Relaxed structures: FePtNi2

One point defect at a time was put into FePtNi2: Fe vacancy; Fe-on-Ni antisite; Pt vacancy. The perfect cell has 32 atoms. Its lattice was held, and the atoms relaxed.

FePtNi2 (P4/mmm), spin-polarized, relaxed in r2SCAN:
{"group": "P4/mmm", "cell": {"a": 3.66, "c": 3.66}, "sites": [["Fe", "1a", 0, 0, 0], ["Ni", "2e", 0, 0.5, 0.5], ["Pt", "1c", 0.5, 0.5, 0]]}

A neutral Fe vacancy in FePtNi2 (P4/mmm), 32-atom cell, spin-polarized, relaxed in r2SCAN:
{"group": "I4/mmm", "cell": {"a": 7.319, "c": 14.641}, "sites": [["Fe", "2b", 0, 0, 0.5], ["Fe", "4c", 0, 0.5, 0], ["Fe", "4d", 0, 0.5, 0.25], ["Fe", "4e", 0, 0, 0.2488], ["Ni", "16n", 0, 0.2501, 0.3751], ["Ni", "16n", 0, 0.2502, 0.1248], ["Pt", "8f", 0.25, 0.25, 0.25], ["Pt", "8h", 0.2464, 0.2464, 0]]}

A neutral Fe vacancy in FePtNi2 (P4/mmm), 32-atom cell, spin-polarized, relaxed in PBEsol:
{"group": "I4/mmm", "cell": {"a": 7.271, "c": 14.48}, "sites": [["Fe", "2b", 0, 0, 0.5], ["Fe", "4c", 0, 0.5, 0], ["Fe", "4d", 0, 0.5, 0.25], ["Fe", "4e", 0, 0, 0.2488], ["Ni", "16n", 0, 0.25, 0.3753], ["Ni", "16n", 0, 0.2511, 0.1253], ["Pt", "8f", 0.25, 0.25, 0.25], ["Pt", "8h", 0.2458, 0.2458, 0]]}

A neutral Fe-on-Ni antisite in FePtNi2 (P4/mmm), 32-atom cell, spin-polarized, relaxed in r2SCAN:
{"group": "Immm", "cell": {"a": 7.319, "b": 7.319, "c": 14.641}, "sites": [["Fe", "2a", 0, 0, 0], ["Fe", "8m", 0.2482, 0.5, 0.3739], ["Fe", "8m", 0.2498, 0.5, 0.125], ["Ni", "2b", 0, 0.5, 0.5], ["Ni", "2c", 0, 0, 0.5], ["Ni", "2d", 0, 0.5, 0], ["Ni", "4i", 0, 0, 0.2499], ["Ni", "4j", 0, 0.5, 0.2509], ["Ni", "8k", 0.25, 0.25, 0.25], ["Ni", "8n", 0.2485, 0.2501, 0.5], ["Pt", "8l", 0, 0.2491, 0.3751], ["Pt", "8l", 0, 0.2504, 0.1256]]}

A neutral Fe-on-Ni antisite in FePtNi2 (P4/mmm), 32-atom cell, spin-polarized, relaxed in PBEsol:
{"group": "Immm", "cell": {"a": 7.271, "b": 7.271, "c": 14.48}, "sites": [["Fe", "2a", 0, 0, 0], ["Fe", "8m", 0.2496, 0.5, 0.1252], ["Fe", "8m", 0.2499, 0.5, 0.3754], ["Ni", "2b", 0, 0.5, 0.5], ["Ni", "2c", 0, 0, 0.5], ["Ni", "2d", 0, 0.5, 0], ["Ni", "4i", 0, 0, 0.25], ["Ni", "4j", 0, 0.5, 0.2506], ["Ni", "8k", 0.25, 0.25, 0.25], ["Ni", "8n", 0.2489, 0.2492, 0.5], ["Pt", "8l", 0, 0.2494, 0.3751], ["Pt", "8l", 0, 0.25, 0.1254]]}

A neutral Pt vacancy in FePtNi2 (P4/mmm), 32-atom cell, spin-polarized, relaxed in r2SCAN:
{"group": "I4/mmm", "cell": {"a": 7.319, "c": 14.641}, "sites": [["Fe", "8f", 0.25, 0.25, 0.25], ["Fe", "8h", 0.2402, 0.2402, 0.5], ["Ni", "16n", 0, 0.2469, 0.3767], ["Ni", "16n", 0, 0.2502, 0.1248], ["Pt", "2a", 0, 0, 0], ["Pt", "4c", 0, 0.5, 0], ["Pt", "4d", 0, 0.5, 0.25], ["Pt", "4e", 0, 0, 0.2513]]}

A neutral Pt vacancy in FePtNi2 (P4/mmm), 32-atom cell, spin-polarized, relaxed in PBEsol:
{"group": "I4/mmm", "cell": {"a": 7.271, "c": 14.48}, "sites": [["Fe", "8f", 0.25, 0.25, 0.25], ["Fe", "8h", 0.2409, 0.2409, 0.5], ["Ni", "16n", 0, 0.246, 0.3773], ["Ni", "16n", 0, 0.2506, 0.1249], ["Pt", "2a", 0, 0, 0], ["Pt", "4c", 0, 0.5, 0], ["Pt", "4d", 0, 0.5, 0.25], ["Pt", "4e", 0, 0, 0.2514]]}
